Relaxed structures: Mg2Si

In Mg2Si, every Si atom was replaced by Ge or Sn. Each began in the structure of Mg2Si, and the atoms and the lattice relaxed within its symmetry.

Mg2Si (Fm-3m), relaxed in PBE+D3(BJ) (VASP):
{"group": "Fm-3m", "cell": {"a": 6.269}, "sites": [["Mg", "8c", 0.25, 0.25, 0.25], ["Si", "4a", 0, 0, 0]]}

Mg2Si (Fm-3m), relaxed in AM05 (SIESTA):
{"group": "Fm-3m", "cell": {"a": 6.358}, "sites": [["Mg", "8c", 0.25, 0.25, 0.25], ["Si", "4a", 0, 0, 0]]}

Mg2Ge (Fm-3m), relaxed in PBE+D3(BJ) (VASP):
{"group": "Fm-3m", "cell": {"a": 6.329}, "sites": [["Ge", "4a", 0, 0, 0], ["Mg", "8c", 0.25, 0.25, 0.25]]}

Mg2Sn (Fm-3m), relaxed in PBE+D3(BJ) (VASP):
{"group": "Fm-3m", "cell": {"a": 6.723}, "sites": [["Mg", "8c", 0.25, 0.25, 0.25], ["Sn", "4a", 0, 0, 0]]}

Mg2Ge (Fm-3m), held on the lattice of Mg2Si, relaxed in PBE+D3(BJ) (VASP):
{"group": "Fm-3m", "cell": {"a": 6.269}, "sites": [["Ge", "4a", 0, 0, 0], ["Mg", "8c", 0.25, 0.25, 0.25]]}

Mg2Ge (Fm-3m), held on the lattice of Mg2Si, relaxed in AM05 (SIESTA):
{"group": "Fm-3m", "cell": {"a": 6.358}, "sites": [["Ge", "4a", 0, 0, 0], ["Mg", "8c", 0.25, 0.25, 0.25]]}
